Relaxed structures: In3GaTe4

In In3GaTe4, one Ga atom in 4 was replaced by Hg or Pb. All runs used one cell of 32 atoms, in which the atoms and the lattice relaxed.

In3GaTe4 (Cmmm), relaxed in r2SCAN:
{"group": "Cmmm", "cell": {"a": 8.69, "b": 12.27, "c": 4.372}, "sites": [["Ga", "2c", 0, 0.5, 0.5], ["In", "2d", 0, 0, 0.5], ["In", "4e", 0.25, 0.25, 0], ["Te", "4g", 0.2466, 0.5, 0], ["Te", "4j", 0, 0.2516, 0.5]]}

In3GaTe4 (Cmmm), relaxed in HSE06:
{"group": "Cmmm", "cell": {"a": 8.659, "b": 12.249, "c": 4.371}, "sites": [["Ga", "2c", 0, 0.5, 0.5], ["In", "2d", 0, 0, 0.5], ["In", "4e", 0.25, 0.25, 0], ["Te", "4g", 0.2486, 0.5, 0], ["Te", "4j", 0, 0.2504, 0.5]]}

Hg substituting for Ga in In3GaTe4 (Cmmm), 1 in 4, relaxed in r2SCAN:
{"group": "Fmmm", "cell": {"a": 8.726, "b": 17.414, "c": 24.66}, "sites": [["Ga", "4b", 0, 0, 0.5], ["Ga", "8c", 0, 0.25, 0.25], ["Hg", "4a", 0, 0, 0], ["In", "8h", 0, 0.2494, 0], ["In", "8i", 0, 0, 0.2506], ["In", "32p", 0.25, 0.1251, 0.1253], ["Te", "8i", 0, 0, 0.1271], ["Te", "8i", 0, 0, 0.3758], ["Te", "16k", 0.25, 0.1261, 0.25], ["Te", "16m", 0, 0.2497, 0.1256], ["Te", "16o", 0.2462, 0.1257, 0.5]]}

Hg substituting for Ga in In3GaTe4 (Cmmm), 1 in 4, relaxed in PBEsol:
{"group": "Fmmm", "cell": {"a": 8.61, "b": 17.247, "c": 24.326}, "sites": [["Ga", "4b", 0, 0, 0.5], ["Ga", "8c", 0, 0.25, 0.25], ["Hg", "4a", 0, 0, 0], ["In", "8h", 0, 0.249, 0], ["In", "8i", 0, 0, 0.2507], ["In", "32p", 0.25, 0.1251, 0.3747], ["Te", "8i", 0, 0, 0.126], ["Te", "8i", 0, 0, 0.3768], ["Te", "16k", 0.25, 0.128, 0.25], ["Te", "16m", 0, 0.2497, 0.1266], ["Te", "16o", 0.2458, 0.124, 0.5]]}

Hg substituting for Ga in In3GaTe4 (Cmmm), 1 in 4, relaxed in HSE06:
{"group": "Fmmm", "cell": {"a": 8.709, "b": 17.373, "c": 24.628}, "sites": [["Ga", "4b", 0, 0, 0.5], ["Ga", "8c", 0, 0.25, 0.25], ["Hg", "4a", 0, 0, 0], ["In", "8h", 0, 0.2498, 0], ["In", "8i", 0, 0, 0.2506], ["In", "32p", 0.25, 0.1251, 0.3747], ["Te", "8i", 0, 0, 0.1271], ["Te", "8i", 0, 0, 0.375], ["Te", "16k", 0.25, 0.1249, 0.25], ["Te", "16m", 0, 0.2498, 0.1251], ["Te", "16o", 0.2476, 0.1262, 0.5]]}

Pb substituting for Ga in In3GaTe4 (Cmmm), 1 in 4, relaxed in r2SCAN:
{"group": "Fmmm", "cell": {"a": 8.773, "b": 17.574, "c": 24.664}, "sites": [["Ga", "4b", 0, 0, 0.5], ["Ga", "8c", 0, 0.25, 0.25], ["In", "8h", 0, 0.2441, 0], ["In", "8i", 0, 0, 0.2531], ["In", "32p", 0.2491, 0.1256, 0.3745], ["Pb", "4a", 0, 0, 0], ["Te", "8i", 0, 0, 0.1288], ["Te", "8i", 0, 0, 0.377], ["Te", "16k", 0.25, 0.1264, 0.25], ["Te", "16m", 0, 0.2488, 0.126], ["Te", "16o", 0.2404, 0.1265, 0.5]]}

Pb substituting for Ga in In3GaTe4 (Cmmm), 1 in 4, relaxed in PBEsol:
{"group": "Fmmm", "cell": {"a": 8.649, "b": 17.364, "c": 24.409}, "sites": [["Ga", "4a", 0, 0, 0], ["Ga", "8c", 0, 0.25, 0.25], ["In", "8h", 0, 0.2428, 0.5], ["In", "8i", 0, 0, 0.2464], ["In", "32p", 0.2494, 0.1255, 0.1254], ["Pb", "4b", 0, 0, 0.5], ["Te", "8i", 0, 0, 0.1217], ["Te", "8i", 0, 0, 0.3711], ["Te", "16k", 0.25, 0.1282, 0.25], ["Te", "16m", 0, 0.2489, 0.3731], ["Te", "16o", 0.2374, 0.1255, 0]]}

Pb substituting for Ga in In3GaTe4 (Cmmm), 1 in 4, relaxed in HSE06:
{"group": "Fmmm", "cell": {"a": 8.755, "b": 17.542, "c": 24.61}, "sites": [["Ga", "4b", 0, 0, 0.5], ["Ga", "8c", 0, 0.25, 0.25], ["In", "8h", 0, 0.244, 0], ["In", "8i", 0, 0, 0.253], ["In", "32p", 0.2491, 0.1257, 0.3746], ["Pb", "4a", 0, 0, 0], ["Te", "8i", 0, 0, 0.1288], ["Te", "8i", 0, 0, 0.3764], ["Te", "16k", 0.25, 0.1252, 0.25], ["Te", "16m", 0, 0.2489, 0.1255], ["Te", "16o", 0.2413, 0.127, 0.5]]}
